Relaxed structures: BiSb3Se2Te4

Biaxial strain was applied to a sheet of BiSb3Se2Te4 in its plane. Positive strain is tensile. Only the atoms relaxed in the strained cells.

A sheet of BiSb3Se2Te4, -0.5% biaxial strain in its plane, relaxed in PBE (VASP):
10
Lattice="0 -7.3435 0 4.2332 0 0 0 0 20.1129" pbc="T T F"
Te 0 -4.903 6.457
Te 2.117 -1.214 6.477
Sb 0 -7.342 8.237
Sb 2.117 -3.666 8.174
Se 2.117 -6.11 10.024
Se 0 -2.457 9.993
Sb 0 -4.92 11.888
Bi 2.117 -1.223 11.855
Te 2.117 -3.738 13.634
Te 0 -7.285 13.663

A sheet of BiSb3Se2Te4, +0.5% biaxial strain in its plane, relaxed in PBE (VASP):
10
Lattice="0 -7.4173 0 4.2757 0 0 0 0 20.1129" pbc="T T F"
Te 0 -4.949 6.494
Te 2.138 -1.23 6.511
Sb 2.138 -3.701 8.192
Sb 0 -0.001 8.255
Se 2.138 -6.177 10.023
Se 0 -2.475 9.996
Bi 2.138 -1.234 11.838
Sb 0 -4.971 11.868
Te 0 -7.354 13.628
Te 2.138 -3.78 13.597

A sheet of BiSb3Se2Te4, +1% biaxial strain in its plane, relaxed in PBE (VASP):
10
Lattice="0 -7.4542 0 4.297 0 0 0 0 20.1129" pbc="T T F"
Te 0 -4.972 6.512
Te 2.148 -1.238 6.528
Sb 2.148 -3.719 8.2
Sb 0 -0.003 8.264
Se 2.148 -6.211 10.023
Se 0 -2.483 9.996
Bi 2.148 -1.239 11.829
Sb 0 -4.998 11.86
Te 0 -7.388 13.611
Te 2.148 -3.801 13.579
